Co2AgAl2 (I4/mmm)

Co2AgAl2 was modelled from Co2CuAl2 (I4/mmm; itself made from Al by substitution) by replacing Cu by Ag.

Method
PBE: plane-wave DFT (VASP), gave the structure
SevenNet-l3i5: machine-learned potential, relaxed for itself
LAK: meta-GGA DFT (VASP), at the PBE geometry

Computing times, on virtual CPUs of a shared server
Method | k-points | One run
PBE (VASP) | 14×14×14 | 2.8 min on 2 CPUs
LAK (VASP) | 14×14×14 | 9.8 min on 6 CPUs
SevenNet-l3i5 | n/a | under 1 s on 1 CPU
One run is the wall time to compute the 5-atom cell from scratch, at fixed geometry with those k-points, plus any analysis of its bands, orbitals and charges, which differs between methods.

The density of states is a broadened average over interpolated bands, and can be 20% or more from the value at the Fermi level itself. Bulk Co2AgAl2 was computed with parallel spins. At its relaxed geometry under PBE, the lower of two antiparallel starts ends within 15 meV per magnetic atom, so the true order is left open.

Structure
data_Co2AgAl2
_symmetry_space_group_name_H-M 'I4/mmm'
_symmetry_Int_Tables_number 139
_cell_length_a 2.859
_cell_length_b 2.859
_cell_length_c 16.615
_cell_angle_alpha 90
_cell_angle_beta 90
_cell_angle_gamma 90
loop_
_atom_site_label
_atom_site_fract_x
_atom_site_fract_y
_atom_site_fract_z
Al1 0 0 0.3767
Co1 0 0 0.2068
Ag1 0 0 0

Properties
Property | PBE | SevenNet-l3i5 | LAK
Formation energy (eV/atom) | −0.205 | −0.317 | n/a
Spin moment per atom (μB) | 0.46 | n/a | 0.59
Volume per atom (Å³) | 13.58 | 13.51 | n/a
Bulk modulus (GPa) | n/a | 149 | n/a
Density of states at E_F (states/eV per atom) | 0.75 | n/a | 0.53

It has no band gap in PBE, and the states at the Fermi level are mainly Co d. In Quantum ESPRESSO, PBE gives a spin moment per atom of 0.53 μB and a density of states at E_F of 0.67 states/eV per atom. The force field EAM has no result, as it relaxes the parent to another structure.

Stability
At 0 K, SevenNet-l3i5 finds no imaginary vibration in a supercell of 80 atoms.